Relaxed structures from a DFT study of interstitial Pd in MoS2 (P63/mmc)

They can include metastable forms and reference structures, such as a clean host or a free molecule. Learned potentials proposed many of the starting structures, and made any amorphous part.

A periodic cell (Mo18PdS36, charge +2), relaxed in r2SCAN+rVV10:
55
Lattice="9.5196 0 0 4.7598 8.2442 0 0 0 12.4361" pbc="T T T"
Pd 3.17 1.797 0.424
S 1.488 0.821 1.663
S 4.861 0.828 1.664
S 7.935 0.88 1.661
S 6.348 3.628 1.662
S 9.523 3.629 1.66
S 3.182 3.741 1.661
S 4.761 6.376 1.658
S 7.936 6.377 1.661
S 11.114 6.379 1.654
Mo 3.166 1.79 3.174
Mo 6.357 1.794 3.22
Mo 9.497 1.792 3.22
Mo 7.929 4.542 3.205
Mo 4.766 4.553 3.218
Mo 11.093 4.555 3.215
Mo 6.333 7.272 3.219
Mo 9.525 7.274 3.216
Mo 12.69 7.288 3.211
S 1.598 0.888 4.74
S 4.743 0.888 4.74
S 3.171 3.617 4.736
S 7.93 0.877 4.768
S 6.355 3.636 4.764
S 9.517 3.637 4.761
S 4.755 6.378 4.768
S 7.935 6.375 4.762
S 11.112 6.381 4.768
S 3.173 1.831 7.674
S 6.365 1.838 7.689
S 9.503 1.836 7.689
S 4.775 4.587 7.69
S 7.934 4.577 7.711
S 11.093 4.586 7.69
S 6.343 7.305 7.688
S 9.522 7.305 7.687
S 12.693 7.324 7.707
Mo 1.566 0.906 9.21
Mo 4.788 0.904 9.209
Mo 3.176 3.696 9.215
Mo 7.936 0.922 9.253
Mo 6.351 3.667 9.255
Mo 9.524 3.666 9.254
Mo 4.766 6.413 9.252
Mo 7.937 6.42 9.252
Mo 11.108 6.414 9.25
S 3.17 1.83 10.654
S 6.337 1.824 10.796
S 9.522 1.823 10.796
S 4.749 4.582 10.797
S 7.932 4.583 10.809
S 11.111 4.584 10.799
S 6.34 7.338 10.795
S 9.521 7.338 10.796
S 12.69 7.328 10.808

A periodic cell (Mo18PdS36), relaxed in r2SCAN+rVV10:
55
Lattice="9.5196 0 0 4.7598 8.2442 0 0 0 12.4361" pbc="T T T"
Pd 3.152 1.817 0.424
S 1.458 0.846 1.637
S 4.879 0.862 1.638
S 3.184 3.792 1.637
S 7.931 0.921 1.656
S 6.353 3.669 1.655
S 9.52 3.667 1.652
S 4.76 6.41 1.655
S 7.934 6.413 1.651
S 11.11 6.415 1.653
Mo 3.167 1.827 3.163
Mo 6.361 1.84 3.222
Mo 9.497 1.837 3.222
Mo 4.773 4.588 3.221
Mo 7.935 4.582 3.205
Mo 11.093 4.588 3.215
Mo 6.339 7.305 3.22
Mo 9.521 7.311 3.214
Mo 12.69 7.326 3.21
S 1.606 0.927 4.736
S 4.739 0.928 4.734
S 3.173 3.64 4.734
S 7.931 0.912 4.777
S 6.36 3.673 4.771
S 9.516 3.67 4.768
S 4.756 6.413 4.775
S 7.936 6.41 4.766
S 11.109 6.414 4.77
S 3.174 1.832 7.661
S 6.366 1.841 7.681
S 9.499 1.839 7.68
S 4.778 4.591 7.681
S 7.934 4.58 7.706
S 11.089 4.591 7.68
S 6.343 7.306 7.679
S 9.522 7.308 7.68
S 12.693 7.327 7.703
Mo 1.566 0.904 9.2
Mo 4.786 0.904 9.203
Mo 3.176 3.693 9.204
Mo 11.106 6.412 9.249
Mo 7.935 0.921 9.252
Mo 6.349 3.665 9.251
Mo 9.526 3.664 9.251
Mo 4.766 6.412 9.251
Mo 7.936 6.418 9.25
S 3.17 1.83 10.661
S 6.334 1.822 10.796
S 9.532 1.82 10.795
S 4.747 4.573 10.796
S 7.934 4.58 10.811
S 11.118 4.575 10.796
S 6.344 7.342 10.795
S 9.522 7.339 10.796
S 12.692 7.326 10.809

A periodic cell (Mo18PdS36, charge +1, atomic moments summing to 0.9 μB), relaxed in r2SCAN+rVV10:
55
Lattice="9.5196 0 0 4.7598 8.2442 0 0 0 12.4361" pbc="T T T"
Pd 3.166 1.794 0.423
S 1.478 0.818 1.655
S 4.867 0.828 1.655
S 7.933 0.882 1.659
S 6.349 3.63 1.659
S 9.521 3.63 1.657
S 3.182 3.747 1.655
S 4.76 6.375 1.657
S 7.935 6.377 1.657
S 11.112 6.379 1.654
Mo 3.167 1.79 3.171
Mo 6.359 1.798 3.221
Mo 9.497 1.796 3.221
Mo 7.931 4.543 3.205
Mo 4.769 4.553 3.22
Mo 11.093 4.554 3.215
Mo 6.336 7.271 3.22
Mo 9.523 7.274 3.216
Mo 12.69 7.289 3.21
S 1.601 0.888 4.74
S 4.743 0.888 4.739
S 3.172 3.612 4.737
S 7.931 0.876 4.772
S 6.357 3.635 4.767
S 9.516 3.635 4.765
S 4.755 6.378 4.772
S 7.935 6.373 4.765
S 11.111 6.38 4.77
S 3.173 1.832 7.67
S 6.366 1.84 7.687
S 9.501 1.838 7.687
S 4.777 4.589 7.688
S 7.934 4.579 7.71
S 11.091 4.589 7.687
S 6.342 7.306 7.686
S 9.522 7.306 7.685
S 12.693 7.326 7.707
Mo 1.565 0.904 9.208
Mo 4.788 0.904 9.209
Mo 3.176 3.696 9.213
Mo 7.936 0.922 9.255
Mo 6.349 3.667 9.256
Mo 9.525 3.666 9.255
Mo 4.766 6.413 9.255
Mo 7.936 6.419 9.254
Mo 11.107 6.413 9.253
S 3.17 1.83 10.656
S 6.336 1.823 10.799
S 9.526 1.822 10.799
S 4.748 4.578 10.8
S 7.933 4.582 10.813
S 11.114 4.58 10.801
S 6.342 7.34 10.798
S 9.522 7.338 10.799
S 12.691 7.327 10.811

A periodic cell (Mo38PdS76, charge +1, atomic moments summing to 0.9 μB), relaxed in r2SCAN+rVV10:
115
Lattice="-11.1062 -8.2442 0 1.5866 -13.7404 0 -3.1732 -5.4962 12.4361" pbc="T T T"
Pd -7.929 -6.422 0.41
S -8.042 -21.145 1.631
S -9.521 -18.333 1.624
S -6.349 -18.203 1.633
S -7.94 -15.572 1.614
S -4.751 -15.572 1.615
S -1.588 -15.587 1.608
S -9.521 -12.837 1.607
S -6.345 -12.84 1.61
S -3.174 -12.838 1.608
S -0.018 -12.837 1.614
S -11.116 -10.105 1.614
S -7.932 -10.093 1.625
S -4.751 -10.107 1.617
S -1.588 -10.09 1.609
S -6.235 -7.411 1.632
S -3.157 -7.345 1.615
S 0.003 -7.342 1.607
S -4.76 -4.596 1.623
S -1.588 -4.599 1.607
Mo -6.347 -20.164 3.149
Mo -9.546 -20.161 3.186
Mo -7.949 -17.393 3.188
Mo -4.743 -17.396 3.186
Mo -9.52 -14.663 3.166
Mo -6.345 -14.664 3.169
Mo -3.17 -14.663 3.167
Mo -0.006 -14.67 3.166
Mo -11.111 -11.927 3.166
Mo -7.933 -11.924 3.167
Mo -4.755 -11.927 3.17
Mo -1.593 -11.92 3.168
Mo -9.53 -9.197 3.186
Mo -6.335 -9.199 3.189
Mo -3.168 -9.177 3.169
Mo -0.001 -9.171 3.166
Mo -4.734 -6.424 3.187
Mo -1.58 -6.428 3.166
Mo -3.172 -3.678 3.165
S -7.927 -21.076 4.713
S -9.533 -18.326 4.737
S -6.347 -18.341 4.714
S -3.163 -18.329 4.736
S -11.104 -15.585 4.72
S -7.937 -15.568 4.733
S -4.756 -15.569 4.733
S -1.589 -15.587 4.719
S -9.523 -12.837 4.72
S -6.347 -12.839 4.723
S -3.173 -12.839 4.726
S -0.018 -12.841 4.731
S -11.122 -10.1 4.727
S -7.935 -10.104 4.735
S -4.747 -10.103 4.734
S -1.586 -10.09 4.723
S -6.357 -7.338 4.715
S -3.159 -7.349 4.73
S -1.589 -4.597 4.719
S -11.131 -22.848 7.705
S -9.519 -20.12 7.748
S -11.109 -17.395 7.748
S -1.625 -17.374 7.704
S -12.707 -14.673 7.704
S -9.507 -14.673 7.703
S -6.337 -14.64 7.748
S -3.183 -14.626 7.749
S -11.107 -11.886 7.667
S -7.893 -11.879 7.704
S -9.494 -9.108 7.705
S -6.334 -9.133 7.749
S -4.77 -6.396 7.748
S -6.34 -20.122 7.756
S -7.929 -17.393 7.752
S -4.771 -17.38 7.753
S -4.749 -11.885 7.754
S -1.594 -11.877 7.754
S -3.179 -9.149 7.754
Mo -9.521 -23.761 9.215
Mo -12.724 -12.821 9.213
Mo -9.491 -12.821 9.211
Mo -11.112 -21.042 9.296
Mo -7.931 -21.043 9.297
Mo -12.697 -18.297 9.313
Mo -9.522 -18.297 9.309
Mo -6.348 -18.299 9.316
Mo -3.18 -18.298 9.295
Mo -7.933 -15.557 9.295
Mo -4.76 -15.553 9.31
Mo -1.586 -15.552 9.278
Mo -11.109 -15.549 9.277
Mo -6.342 -12.803 9.296
Mo -3.173 -12.802 9.314
Mo -7.937 -10.056 9.278
Mo -4.762 -10.059 9.315
Mo -6.349 -7.308 9.313
Mo -3.178 -7.314 9.296
S -11.106 -11.886 10.652
S -11.089 -22.888 10.819
S -7.951 -22.888 10.819
S -1.569 -17.392 10.818
S -12.694 -14.614 10.818
S -9.522 -14.612 10.817
S -7.953 -11.896 10.818
S -12.689 -20.129 10.868
S -9.521 -20.132 10.859
S -6.351 -20.133 10.868
S -11.107 -17.364 10.859
S -7.936 -17.376 10.867
S -4.754 -17.383 10.867
S -6.35 -14.632 10.858
S -3.159 -14.642 10.859
S -4.765 -11.891 10.868
S -6.363 -9.146 10.86
S -3.177 -9.132 10.869
S -4.757 -6.387 10.859

A periodic cell (Mo38PdS76), relaxed in r2SCAN+rVV10:
115
Lattice="-11.1062 -8.2442 0 1.5866 -13.7404 0 -3.1732 -5.4962 12.4361" pbc="T T T"
Pd -7.934 -6.415 0.416
S -8.055 -21.138 1.613
S -9.521 -18.32 1.622
S -6.346 -18.182 1.613
S -7.939 -15.564 1.615
S -4.751 -15.564 1.616
S -1.585 -15.571 1.61
S -9.521 -12.823 1.608
S -6.346 -12.827 1.61
S -3.173 -12.824 1.609
S -0.012 -12.82 1.616
S -11.111 -10.086 1.615
S -7.933 -10.078 1.621
S -4.757 -10.089 1.616
S -1.589 -10.075 1.611
S -6.226 -7.399 1.613
S -3.163 -7.328 1.615
S 0.001 -7.329 1.608
S -4.76 -4.58 1.621
S -1.588 -4.582 1.608
Mo -6.347 -20.153 3.142
Mo -9.545 -20.145 3.189
Mo -7.951 -17.387 3.188
Mo -4.742 -17.387 3.188
Mo -9.522 -14.652 3.167
Mo -6.345 -14.655 3.169
Mo -3.17 -14.652 3.168
Mo -0.003 -14.656 3.169
Mo -11.11 -11.913 3.167
Mo -7.934 -11.913 3.167
Mo -4.757 -11.915 3.169
Mo -1.593 -11.908 3.169
Mo -9.526 -9.184 3.188
Mo -6.341 -9.186 3.188
Mo -3.173 -9.163 3.169
Mo -0.004 -9.158 3.168
Mo -4.736 -6.406 3.188
Mo -1.582 -6.414 3.167
Mo -3.17 -3.663 3.167
S -7.92 -21.06 4.71
S -9.533 -18.312 4.739
S -6.346 -18.336 4.711
S -3.161 -18.314 4.737
S -11.106 -15.571 4.72
S -7.935 -15.558 4.732
S -4.755 -15.559 4.733
S -1.586 -15.572 4.72
S -9.521 -12.825 4.72
S -6.346 -12.827 4.721
S -3.173 -12.824 4.725
S -0.015 -12.826 4.733
S -11.118 -10.085 4.731
S -7.933 -10.092 4.737
S -4.75 -10.088 4.733
S -1.588 -10.075 4.723
S -6.361 -7.321 4.711
S -3.161 -7.333 4.732
S -1.587 -4.583 4.72
S -11.132 -22.87 7.706
S -1.625 -17.396 7.706
S -12.705 -14.695 7.706
S -9.507 -14.696 7.706
S -11.106 -11.909 7.663
S -7.892 -11.902 7.706
S -9.492 -9.13 7.705
S -9.519 -20.143 7.752
S -6.338 -20.144 7.76
S -11.108 -17.42 7.754
S -7.928 -17.416 7.758
S -4.771 -17.403 7.758
S -6.337 -14.662 7.753
S -3.184 -14.648 7.754
S -4.748 -11.906 7.76
S -1.594 -11.9 7.76
S -6.332 -9.154 7.753
S -3.176 -9.172 7.76
S -4.769 -6.418 7.752
Mo -9.519 -23.787 9.21
Mo -12.718 -12.84 9.211
Mo -9.493 -12.84 9.211
Mo -11.109 -21.065 9.299
Mo -7.928 -21.065 9.299
Mo -12.694 -18.319 9.319
Mo -9.518 -18.32 9.314
Mo -6.346 -18.321 9.321
Mo -3.177 -18.319 9.298
Mo -11.106 -15.571 9.28
Mo -7.931 -15.577 9.299
Mo -4.758 -15.574 9.315
Mo -1.584 -15.573 9.28
Mo -6.34 -12.824 9.3
Mo -3.17 -12.824 9.319
Mo -7.934 -10.078 9.279
Mo -4.76 -10.079 9.318
Mo -6.347 -7.329 9.315
Mo -3.174 -7.333 9.299
S -11.105 -11.909 10.66
S -11.084 -22.917 10.821
S -7.953 -22.918 10.821
S -1.562 -17.415 10.821
S -12.689 -14.631 10.822
S -9.522 -14.631 10.821
S -7.957 -11.919 10.821
S -12.686 -20.155 10.872
S -9.519 -20.159 10.862
S -6.35 -20.159 10.872
S -11.105 -17.387 10.863
S -7.935 -17.398 10.871
S -4.752 -17.406 10.871
S -6.351 -14.654 10.862
S -3.157 -14.667 10.863
S -4.764 -11.913 10.872
S -6.363 -9.17 10.862
S -3.174 -9.154 10.872
S -4.754 -6.41 10.862

A periodic cell (Mo18PdS36, charge +1, atomic moments summing to 0.9 μB), relaxed in r2SCAN+rVV10:
55
Lattice="9.5196 0 0 4.7598 8.2442 0 0 0 12.4361" pbc="T T T"
S 1.561 0.897 1.519
S 4.731 0.888 1.527
S 7.904 0.905 1.519
S 3.145 3.624 1.514
S 6.33 3.628 1.521
S 9.483 3.63 1.521
S 4.745 6.39 1.502
S 7.914 6.383 1.517
S 11.067 6.389 1.516
Mo 4.738 4.549 3.049
Mo 12.669 7.308 3.046
Mo 3.142 1.789 3.08
Mo 6.316 1.801 3.086
Mo 9.49 1.801 3.082
Mo 11.07 4.544 3.055
Mo 7.903 4.55 3.08
Mo 6.332 7.307 3.057
Mo 9.477 7.303 3.078
S 1.56 0.883 4.631
S 4.732 0.887 4.639
S 7.908 0.88 4.633
S 6.313 3.643 4.633
S 9.497 3.639 4.634
S 3.156 3.654 4.605
S 4.752 6.398 4.587
S 7.901 6.388 4.63
S 11.097 6.389 4.601
Pd 12.661 5.477 6.256
S 3.126 1.834 7.87
S 6.302 1.828 7.865
S 9.474 1.831 7.873
S 4.699 4.57 7.903
S 7.893 4.57 7.874
S 11.042 4.559 7.913
S 6.297 7.319 7.87
S 9.48 7.317 7.87
S 12.64 7.306 7.897
Mo 1.545 0.913 9.422
Mo 4.719 0.914 9.417
Mo 7.892 0.926 9.424
Mo 6.319 3.656 9.426
Mo 9.463 3.652 9.447
Mo 4.724 6.414 9.449
Mo 7.891 6.409 9.423
Mo 3.126 3.651 9.456
Mo 11.056 6.409 9.452
S 3.13 1.81 10.984
S 6.303 1.826 10.977
S 9.474 1.817 10.985
S 4.726 4.569 10.988
S 7.882 4.575 10.988
S 11.05 4.569 11
S 6.311 7.328 10.983
S 9.466 7.331 10.982
S 12.648 7.334 10.989

A periodic cell (Mo18PdS36, charge +2), relaxed in HSE06:
55
Lattice="9.5196 0 0 4.7598 8.2442 0 0 0 12.4361" pbc="T T T"
Pd 3.171 1.8 0.426
S 1.489 0.822 1.681
S 4.858 0.828 1.681
S 7.933 0.879 1.679
S 6.347 3.627 1.679
S 9.522 3.628 1.678
S 3.18 3.739 1.681
S 4.76 6.375 1.676
S 7.935 6.377 1.679
S 11.114 6.379 1.671
Mo 3.165 1.788 3.152
Mo 6.355 1.79 3.213
Mo 9.498 1.789 3.212
Mo 7.928 4.541 3.199
Mo 4.763 4.552 3.211
Mo 11.094 4.556 3.208
Mo 6.33 7.274 3.212
Mo 9.526 7.275 3.209
Mo 12.689 7.287 3.207
S 1.599 0.888 4.715
S 4.74 0.887 4.715
S 7.929 0.877 4.744
S 3.17 3.614 4.711
S 6.354 3.635 4.739
S 9.516 3.636 4.737
S 4.755 6.377 4.744
S 7.935 6.373 4.737
S 11.11 6.38 4.744
S 3.175 1.832 7.697
S 6.365 1.839 7.713
S 9.504 1.837 7.713
S 4.776 4.588 7.715
S 7.935 4.578 7.735
S 11.094 4.587 7.714
S 6.344 7.307 7.712
S 9.523 7.306 7.711
S 12.693 7.325 7.731
Mo 1.57 0.908 9.22
Mo 4.787 0.906 9.219
Mo 3.177 3.694 9.225
Mo 7.938 0.924 9.257
Mo 6.351 3.667 9.26
Mo 9.526 3.667 9.259
Mo 4.769 6.413 9.256
Mo 7.938 6.421 9.257
Mo 11.107 6.414 9.255
S 3.172 1.831 10.651
S 6.339 1.824 10.779
S 9.522 1.823 10.78
S 4.751 4.584 10.781
S 7.933 4.584 10.791
S 11.112 4.585 10.783
S 6.34 7.337 10.778
S 9.523 7.337 10.78
S 12.691 7.328 10.789

A periodic cell (Mo18PdS36, charge +1, net moment 1 μB), relaxed in HSE06:
55
Lattice="9.5196 0 0 4.7598 8.2442 0 0 0 12.4361" pbc="T T T"
Pd 3.167 1.795 0.422
S 1.481 0.82 1.677
S 4.862 0.828 1.677
S 7.932 0.881 1.678
S 6.348 3.629 1.679
S 9.52 3.629 1.678
S 3.179 3.744 1.678
S 4.759 6.375 1.677
S 7.934 6.377 1.677
S 11.111 6.379 1.673
Mo 3.166 1.789 3.155
Mo 6.357 1.794 3.217
Mo 9.496 1.793 3.216
Mo 7.93 4.542 3.202
Mo 4.765 4.553 3.216
Mo 11.094 4.555 3.212
Mo 6.333 7.272 3.215
Mo 9.524 7.274 3.212
Mo 12.689 7.288 3.21
S 1.601 0.888 4.718
S 4.74 0.888 4.717
S 3.171 3.609 4.715
S 6.356 3.634 4.745
S 9.515 3.634 4.742
S 7.935 6.372 4.742
S 11.109 6.378 4.749
S 7.93 0.875 4.751
S 4.755 6.376 4.75
S 3.174 1.833 7.692
S 6.367 1.841 7.709
S 9.501 1.839 7.708
S 4.777 4.591 7.71
S 7.935 4.58 7.732
S 11.092 4.59 7.708
S 6.343 7.307 7.708
S 9.523 7.307 7.706
S 12.693 7.327 7.729
Mo 1.568 0.906 9.214
Mo 4.788 0.905 9.214
Mo 3.177 3.695 9.218
Mo 7.937 0.923 9.257
Mo 6.35 3.667 9.258
Mo 9.527 3.666 9.257
Mo 4.768 6.413 9.256
Mo 7.937 6.421 9.256
Mo 11.106 6.413 9.254
S 3.172 1.83 10.649
S 6.338 1.823 10.78
S 9.527 1.822 10.78
S 4.75 4.579 10.781
S 7.934 4.582 10.792
S 11.116 4.58 10.782
S 6.342 7.34 10.779
S 9.523 7.338 10.78
S 12.691 7.327 10.79

A periodic cell (Mo18PdS36), relaxed in HSE06:
55
Lattice="9.5196 0 0 4.7598 8.2442 0 0 0 12.4361" pbc="T T T"
Pd 3.155 1.818 0.429
S 1.46 0.846 1.657
S 4.877 0.861 1.659
S 7.93 0.92 1.679
S 6.351 3.668 1.681
S 9.519 3.666 1.678
S 3.182 3.79 1.658
S 4.759 6.409 1.679
S 7.933 6.413 1.677
S 11.109 6.414 1.677
Mo 3.166 1.826 3.148
Mo 6.359 1.838 3.223
Mo 9.496 1.835 3.223
Mo 4.77 4.586 3.222
Mo 7.934 4.581 3.208
Mo 11.094 4.588 3.216
Mo 6.336 7.306 3.221
Mo 9.521 7.311 3.216
Mo 12.688 7.325 3.213
S 1.609 0.929 4.713
S 4.734 0.93 4.712
S 3.172 3.634 4.713
S 9.515 3.669 4.747
S 7.935 6.409 4.746
S 7.93 0.912 4.757
S 6.359 3.672 4.751
S 4.755 6.412 4.755
S 11.108 6.413 4.751
S 3.174 1.833 7.68
S 6.366 1.841 7.701
S 9.501 1.839 7.7
S 4.778 4.591 7.701
S 7.935 4.581 7.726
S 11.09 4.591 7.7
S 6.343 7.308 7.699
S 9.522 7.309 7.699
S 12.693 7.327 7.723
Mo 1.572 0.907 9.202
Mo 4.783 0.908 9.204
Mo 7.937 0.923 9.249
Mo 3.177 3.69 9.204
Mo 6.349 3.666 9.249
Mo 9.528 3.664 9.249
Mo 4.768 6.413 9.249
Mo 7.937 6.421 9.248
Mo 11.105 6.412 9.247
S 3.171 1.83 10.657
S 6.335 1.823 10.773
S 9.533 1.821 10.773
S 4.748 4.574 10.773
S 7.935 4.581 10.785
S 11.12 4.575 10.773
S 6.345 7.343 10.773
S 9.523 7.341 10.773
S 12.692 7.326 10.783

A periodic cell (Mo18PdS36, charge +2), relaxed in DD-RSH-CAM:
55
Lattice="9.5196 0 0 4.7598 8.2442 0 0 0 12.4361" pbc="T T T"
Pd 3.171 1.8 0.421
S 1.488 0.821 1.683
S 4.859 0.828 1.684
S 7.933 0.879 1.681
S 6.347 3.627 1.682
S 9.522 3.628 1.681
S 3.18 3.741 1.683
S 4.76 6.375 1.679
S 7.935 6.376 1.681
S 11.114 6.379 1.674
Mo 3.165 1.788 3.153
Mo 6.355 1.79 3.215
Mo 9.497 1.789 3.215
Mo 7.928 4.541 3.202
Mo 4.763 4.552 3.214
Mo 11.094 4.555 3.21
Mo 6.33 7.273 3.214
Mo 9.525 7.275 3.211
Mo 12.689 7.287 3.209
S 1.6 0.888 4.716
S 4.739 0.888 4.716
S 7.929 0.877 4.745
S 3.17 3.613 4.711
S 6.354 3.635 4.741
S 9.516 3.636 4.739
S 4.755 6.377 4.745
S 7.935 6.374 4.739
S 11.11 6.38 4.746
S 3.174 1.831 7.695
S 6.365 1.839 7.713
S 9.504 1.836 7.712
S 4.776 4.588 7.714
S 7.935 4.578 7.734
S 11.094 4.587 7.713
S 6.343 7.306 7.712
S 9.523 7.306 7.71
S 12.693 7.325 7.73
Mo 1.571 0.909 9.218
Mo 4.787 0.906 9.216
Mo 3.177 3.694 9.222
Mo 7.938 0.924 9.255
Mo 6.351 3.668 9.259
Mo 9.526 3.667 9.257
Mo 4.768 6.413 9.254
Mo 7.938 6.422 9.256
Mo 11.108 6.414 9.253
S 3.171 1.831 10.645
S 6.339 1.824 10.777
S 9.522 1.823 10.778
S 4.75 4.584 10.778
S 7.933 4.584 10.788
S 11.112 4.585 10.78
S 6.339 7.337 10.776
S 9.523 7.337 10.777
S 12.69 7.328 10.787

A periodic cell (Mo18PdS36, charge +1, net moment 1 μB), relaxed in DD-RSH-CAM:
55
Lattice="9.5196 0 0 4.7598 8.2442 0 0 0 12.4361" pbc="T T T"
Pd 3.167 1.796 0.416
S 1.48 0.82 1.68
S 4.863 0.828 1.681
S 7.932 0.881 1.68
S 6.348 3.63 1.682
S 9.521 3.63 1.68
S 3.18 3.745 1.681
S 4.759 6.375 1.679
S 7.934 6.377 1.68
S 11.111 6.379 1.675
Mo 3.166 1.789 3.157
Mo 6.357 1.794 3.219
Mo 9.496 1.793 3.218
Mo 7.93 4.542 3.204
Mo 4.766 4.553 3.218
Mo 11.094 4.555 3.214
Mo 6.332 7.272 3.217
Mo 9.524 7.274 3.214
Mo 12.688 7.288 3.212
S 1.602 0.888 4.718
S 4.74 0.888 4.718
S 3.171 3.609 4.716
S 6.356 3.634 4.746
S 9.515 3.634 4.744
S 7.935 6.372 4.743
S 7.93 0.875 4.752
S 4.755 6.376 4.752
S 11.109 6.378 4.751
S 3.174 1.833 7.69
S 6.367 1.841 7.708
S 9.501 1.839 7.708
S 4.777 4.591 7.709
S 7.935 4.58 7.732
S 11.091 4.59 7.708
S 6.343 7.307 7.707
S 9.523 7.307 7.706
S 12.693 7.327 7.729
Mo 1.568 0.906 9.211
Mo 4.788 0.905 9.212
Mo 3.177 3.695 9.216
Mo 7.937 0.923 9.255
Mo 6.35 3.667 9.257
Mo 9.527 3.666 9.256
Mo 4.768 6.413 9.255
Mo 7.937 6.421 9.255
Mo 11.106 6.413 9.253
S 3.171 1.83 10.642
S 6.338 1.823 10.778
S 9.527 1.822 10.778
S 4.749 4.579 10.779
S 7.934 4.582 10.79
S 11.115 4.581 10.78
S 6.342 7.339 10.777
S 9.524 7.338 10.778
S 12.691 7.327 10.788

A periodic cell (Mo18PdS36), relaxed in DD-RSH-CAM:
55
Lattice="9.5196 0 0 4.7598 8.2442 0 0 0 12.4361" pbc="T T T"
Pd 3.155 1.818 0.425
S 1.459 0.846 1.661
S 4.877 0.861 1.663
S 7.93 0.92 1.681
S 6.352 3.669 1.683
S 9.519 3.667 1.68
S 3.182 3.791 1.662
S 4.759 6.41 1.68
S 7.934 6.413 1.679
S 11.109 6.414 1.678
Mo 3.166 1.826 3.15
Mo 6.359 1.837 3.225
Mo 9.496 1.834 3.225
Mo 4.769 4.587 3.224
Mo 7.934 4.581 3.21
Mo 11.094 4.588 3.218
Mo 6.336 7.306 3.223
Mo 9.522 7.311 3.217
Mo 12.688 7.325 3.215
S 1.609 0.929 4.714
S 4.734 0.93 4.713
S 3.172 3.634 4.714
S 9.516 3.669 4.749
S 7.935 6.41 4.747
S 7.93 0.912 4.758
S 6.359 3.672 4.752
S 4.755 6.412 4.757
S 11.108 6.413 4.753
S 3.174 1.833 7.677
S 6.367 1.841 7.7
S 9.5 1.839 7.699
S 4.778 4.591 7.7
S 7.935 4.581 7.725
S 11.09 4.591 7.699
S 6.343 7.307 7.698
S 9.522 7.309 7.698
S 12.693 7.327 7.723
Mo 1.572 0.907 9.199
Mo 4.783 0.908 9.201
Mo 7.937 0.923 9.248
Mo 3.177 3.69 9.202
Mo 6.349 3.666 9.248
Mo 9.528 3.664 9.247
Mo 4.768 6.413 9.247
Mo 7.937 6.421 9.247
Mo 11.105 6.412 9.245
S 3.171 1.83 10.65
S 6.334 1.823 10.771
S 9.533 1.82 10.77
S 4.748 4.573 10.771
S 7.935 4.58 10.783
S 11.12 4.575 10.771
S 6.345 7.343 10.771
S 9.523 7.341 10.771
S 12.692 7.326 10.781
